Relaxed structures: Ca4Au3Sb

In Ca4Au3Sb, every Ca atom was replaced by Li, Mg, Sr or Y. Each began in the structure of Ca4Au3Sb, and the atoms and the lattice relaxed within its symmetry.

Ca4Au3Sb (I4/mmm), relaxed in LDA (VASP):
{"group": "I4/mmm", "cell": {"a": 5.095, "c": 14.13}, "sites": [["Au", "2a", 0, 0, 0], ["Au", "4e", 0, 0, 0.2476], ["Ca", "8g", 0, 0.5, 0.1289], ["Sb", "2b", 0, 0, 0.5]]}

Ca4Au3Sb (I4/mmm), relaxed in BEEF-vdW (VASP):
{"group": "I4/mmm", "cell": {"a": 5.322, "c": 14.825}, "sites": [["Au", "2a", 0, 0, 0], ["Au", "4e", 0, 0, 0.2456], ["Ca", "8g", 0, 0.5, 0.1278], ["Sb", "2b", 0, 0, 0.5]]}

Ca4Au3Sb (I4/mmm), relaxed in HSE06 (our DFT code):
{"group": "I4/mmm", "cell": {"a": 5.268, "c": 14.592}, "sites": [["Au", "2a", 0, 0, 0], ["Au", "4e", 0, 0, 0.2452], ["Ca", "8g", 0, 0.5, 0.128], ["Sb", "2b", 0, 0, 0.5]]}

Ca4Au3Sb (I4/mmm), relaxed in HSE12s (our DFT code):
{"group": "I4/mmm", "cell": {"a": 5.276, "c": 14.65}, "sites": [["Au", "2a", 0, 0, 0], ["Au", "4e", 0, 0, 0.2447], ["Ca", "8g", 0, 0.5, 0.1277], ["Sb", "2b", 0, 0, 0.5]]}

Li4Au3Sb (I4/mmm), relaxed in LDA (VASP):
{"group": "I4/mmm", "cell": {"a": 4.131, "c": 14.155}, "sites": [["Au", "2a", 0, 0, 0], ["Au", "4e", 0, 0, 0.2483], ["Li", "8g", 0, 0.5, 0.1339], ["Sb", "2b", 0, 0, 0.5]]}

Li4Au3Sb (I4/mmm), relaxed in BEEF-vdW (VASP):
{"group": "I4/mmm", "cell": {"a": 4.34, "c": 14.377}, "sites": [["Au", "2a", 0, 0, 0], ["Au", "4e", 0, 0, 0.2482], ["Li", "8g", 0, 0.5, 0.1338], ["Sb", "2b", 0, 0, 0.5]]}

Li4Au3Sb (I4/mmm), relaxed in r2SCAN (our DFT code):
{"group": "I4/mmm", "cell": {"a": 4.219, "c": 14.476}, "sites": [["Au", "2a", 0, 0, 0], ["Au", "4e", 0, 0, 0.2479], ["Li", "8g", 0, 0.5, 0.1342], ["Sb", "2b", 0, 0, 0.5]]}

Li4Au3Sb (I4/mmm), relaxed in HSE06 (our DFT code):
{"group": "I4/mmm", "cell": {"a": 4.239, "c": 14.292}, "sites": [["Au", "2a", 0, 0, 0], ["Au", "4e", 0, 0, 0.2483], ["Li", "8g", 0, 0.5, 0.1293], ["Sb", "2b", 0, 0, 0.5]]}

Li4Au3Sb (I4/mmm), relaxed in HSE12s (our DFT code):
{"group": "I4/mmm", "cell": {"a": 4.249, "c": 14.28}, "sites": [["Au", "2a", 0, 0, 0], ["Au", "4e", 0, 0, 0.2484], ["Li", "8g", 0, 0.5, 0.1292], ["Sb", "2b", 0, 0, 0.5]]}

Mg4Au3Sb (I4/mmm), relaxed in LDA (VASP):
{"group": "I4/mmm", "cell": {"a": 4.755, "c": 12.857}, "sites": [["Au", "2a", 0, 0, 0], ["Au", "4e", 0, 0, 0.2424], ["Mg", "8g", 0, 0.5, 0.1331], ["Sb", "2b", 0, 0, 0.5]]}

Mg4Au3Sb (I4/mmm), relaxed in BEEF-vdW (VASP):
{"group": "I4/mmm", "cell": {"a": 4.896, "c": 13.35}, "sites": [["Au", "2a", 0, 0, 0], ["Au", "4e", 0, 0, 0.2421], ["Mg", "8g", 0, 0.5, 0.1326], ["Sb", "2b", 0, 0, 0.5]]}

Mg4Au3Sb (I4/mmm), relaxed in r2SCAN (our DFT code):
{"group": "I4/mmm", "cell": {"a": 4.828, "c": 13.061}, "sites": [["Au", "2a", 0, 0, 0], ["Au", "4e", 0, 0, 0.2399], ["Mg", "8g", 0, 0.5, 0.133], ["Sb", "2b", 0, 0, 0.5]]}

Mg4Au3Sb (I4/mmm), relaxed in HSE06 (our DFT code):
{"group": "I4/mmm", "cell": {"a": 4.838, "c": 13.126}, "sites": [["Au", "2a", 0, 0, 0], ["Au", "4e", 0, 0, 0.2395], ["Mg", "8g", 0, 0.5, 0.1328], ["Sb", "2b", 0, 0, 0.5]]}

Mg4Au3Sb (I4/mmm), relaxed in HSE12s (our DFT code):
{"group": "I4/mmm", "cell": {"a": 4.84, "c": 13.142}, "sites": [["Au", "2a", 0, 0, 0], ["Au", "4e", 0, 0, 0.239], ["Mg", "8g", 0, 0.5, 0.1328], ["Sb", "2b", 0, 0, 0.5]]}

Sr4Au3Sb (I4/mmm), relaxed in LDA (VASP):
{"group": "I4/mmm", "cell": {"a": 5.345, "c": 15.061}, "sites": [["Au", "2a", 0, 0, 0], ["Au", "4e", 0, 0, 0.2471], ["Sb", "2b", 0, 0, 0.5], ["Sr", "8g", 0, 0.5, 0.1281]]}

Sr4Au3Sb (I4/mmm), relaxed in BEEF-vdW (VASP):
{"group": "I4/mmm", "cell": {"a": 5.587, "c": 15.732}, "sites": [["Au", "2a", 0, 0, 0], ["Au", "4e", 0, 0, 0.2451], ["Sb", "2b", 0, 0, 0.5], ["Sr", "8g", 0, 0.5, 0.1268]]}

Sr4Au3Sb (I4/mmm), relaxed in HSE06 (our DFT code):
{"group": "I4/mmm", "cell": {"a": 5.531, "c": 15.53}, "sites": [["Au", "2a", 0, 0, 0], ["Au", "4e", 0, 0, 0.2448], ["Sb", "2b", 0, 0, 0.5], ["Sr", "8g", 0, 0.5, 0.1269]]}

Sr4Au3Sb (I4/mmm), relaxed in HSE12s (our DFT code):
{"group": "I4/mmm", "cell": {"a": 5.537, "c": 15.563}, "sites": [["Au", "2a", 0, 0, 0], ["Au", "4e", 0, 0, 0.2446], ["Sb", "2b", 0, 0, 0.5], ["Sr", "8g", 0, 0.5, 0.1267]]}

Y4Au3Sb (I4/mmm), relaxed in LDA (VASP):
{"group": "I4/mmm", "cell": {"a": 5.005, "c": 14.436}, "sites": [["Au", "2a", 0, 0, 0], ["Au", "4e", 0, 0, 0.2422], ["Sb", "2b", 0, 0, 0.5], ["Y", "8g", 0, 0.5, 0.1291]]}

Y4Au3Sb (I4/mmm), relaxed in BEEF-vdW (VASP):
{"group": "I4/mmm", "cell": {"a": 5.153, "c": 14.81}, "sites": [["Au", "2a", 0, 0, 0], ["Au", "4e", 0, 0, 0.243], ["Sb", "2b", 0, 0, 0.5], ["Y", "8g", 0, 0.5, 0.1286]]}

Y4Au3Sb (I4/mmm), relaxed in r2SCAN (our DFT code):
{"group": "I4/mmm", "cell": {"a": 5.128, "c": 14.665}, "sites": [["Au", "2a", 0, 0, 0], ["Au", "4e", 0, 0, 0.2371], ["Sb", "2b", 0, 0, 0.5], ["Y", "8g", 0, 0.5, 0.1293]]}

Y4Au3Sb (I4/mmm), relaxed in HSE06 (our DFT code):
{"group": "I4/mmm", "cell": {"a": 5.134, "c": 14.682}, "sites": [["Au", "2a", 0, 0, 0], ["Au", "4e", 0, 0, 0.2372], ["Sb", "2b", 0, 0, 0.5], ["Y", "8g", 0, 0.5, 0.1292]]}

Y4Au3Sb (I4/mmm), relaxed in HSE12s (our DFT code):
{"group": "I4/mmm", "cell": {"a": 5.141, "c": 14.692}, "sites": [["Au", "2a", 0, 0, 0], ["Au", "4e", 0, 0, 0.2375], ["Sb", "2b", 0, 0, 0.5], ["Y", "8g", 0, 0.5, 0.1291]]}

Y4Au3Sb (I4/mmm), held on the lattice of Ca4Au3Sb, relaxed in PBEsol (our DFT code):
{"group": "I4/mmm", "cell": {"a": 5.166, "c": 14.339}, "sites": [["Au", "2a", 0, 0, 0], ["Au", "4e", 0, 0, 0.238], ["Sb", "2b", 0, 0, 0.5], ["Y", "8g", 0, 0.5, 0.1288]]}

Y4Au3Sb (I4/mmm), held on the lattice of Ca4Au3Sb, relaxed in LDA (VASP):
{"group": "I4/mmm", "cell": {"a": 5.095, "c": 14.132}, "sites": [["Au", "2a", 0, 0, 0], ["Au", "4e", 0, 0, 0.2397], ["Sb", "2b", 0, 0, 0.5], ["Y", "8g", 0, 0.5, 0.1289]]}

Y4Au3Sb (I4/mmm), held on the lattice of Ca4Au3Sb, relaxed in BEEF-vdW (VASP):
{"group": "I4/mmm", "cell": {"a": 5.322, "c": 14.825}, "sites": [["Au", "2a", 0, 0, 0], ["Au", "4e", 0, 0, 0.2391], ["Sb", "2b", 0, 0, 0.5], ["Y", "8g", 0, 0.5, 0.1288]]}

Y4Au3Sb (I4/mmm), held on the lattice of Ca4Au3Sb, relaxed in r2SCAN (our DFT code):
{"group": "I4/mmm", "cell": {"a": 5.235, "c": 14.464}, "sites": [["Au", "2a", 0, 0, 0], ["Au", "4e", 0, 0, 0.2338], ["Sb", "2b", 0, 0, 0.5], ["Y", "8g", 0, 0.5, 0.129]]}

Y4Au3Sb (I4/mmm), held on the lattice of Ca4Au3Sb, relaxed in HSE06 (our DFT code):
{"group": "I4/mmm", "cell": {"a": 5.27, "c": 14.582}, "sites": [["Au", "2a", 0, 0, 0], ["Au", "4e", 0, 0, 0.2338], ["Sb", "2b", 0, 0, 0.5], ["Y", "8g", 0, 0.5, 0.1294]]}

Y4Au3Sb (I4/mmm), held on the lattice of Ca4Au3Sb, relaxed in HSE12s (our DFT code):
{"group": "I4/mmm", "cell": {"a": 5.276, "c": 14.652}, "sites": [["Au", "2a", 0, 0, 0], ["Au", "4e", 0, 0, 0.2341], ["Sb", "2b", 0, 0, 0.5], ["Y", "8g", 0, 0.5, 0.1292]]}
